Crystal record: Ru5Co7 (P3m1)

The starting structure is that of Co (P6_3/mmc), with 5/12 of the Co replaced by Ru in one ordered arrangement.

Method
Our DFT code relaxed the cell in PBEsol, with our DFT code's soft PAW datasets, plane waves to 420 eV, Gaussian smearing of 0.1 eV. A copy was also relaxed with the machine-learned potential MACE-MPA-0.

Computing times, on virtual CPUs of a shared AMD EPYC server
Method | k-points | One run
PBEsol (our DFT code) | 14×14×1 | 1.8 min on 1 CPU
r2SCAN (Quantum ESPRESSO) | 14×14×1 | not given
MACE-MPA-0 | n/a | under 1 s on 1 CPU
One run is the wall time to compute the 12-atom cell from scratch, at fixed geometry with those k-points, plus any analysis of its bands, orbitals and charges, which differs between methods.

The density of states is a broadened average over interpolated bands, and can be 20% or more from the value at the Fermi level itself. The spins were started parallel, and another order may lie lower. The k-mesh alone can make changes of about 3% in the density of states, so its trend here is hardly resolved.

Properties
Property | Method and value
Formation energy (eV/atom) | PBEsol gives 0.119, MACE-MPA-0 gives 0.112
Bulk modulus (GPa) | PBEsol gives 268, MACE-MPA-0 gives 232
Density of states within 0.4 eV of E_F (states/eV per atom) | PBEsol gives 1.12
Shear modulus (GPa) | PBEsol gives 138, MACE-MPA-0 gives 124

mBEEF in the program VASP has no result, as it failed a test of convergence. The hybrid HSE06 in our DFT code has no result, as its electronic state failed the program's own checks.

Stability
At 0 K, MACE-MPA-0 finds no imaginary vibration at the zone centre. In PBEsol it is unstable against its elements.

Structure
data_Ru5Co7
_symmetry_space_group_name_H-M 'P3m1'
_symmetry_Int_Tables_number 156
_cell_length_a 2.599
_cell_length_b 2.599
_cell_length_c 24.13
_cell_angle_alpha 90
_cell_angle_beta 90
_cell_angle_gamma 120
loop_
_atom_site_label
_atom_site_fract_x
_atom_site_fract_y
_atom_site_fract_z
Co1 0 0 0.0505
Co2 0.3333 0.6667 0.1297
Co3 0 0 0.2095
Co4 0.3333 0.6667 0.289
Co5 0 0 0.3683
Co6 0 0 0.5357
Co7 0.3333 0.6667 0.7931
Ru1 0.3333 0.6667 0.452
Ru2 0.3333 0.6667 0.6202
Ru3 0 0 0.7087
Ru4 0 0 0.8776
Ru5 0.3333 0.6667 0.9658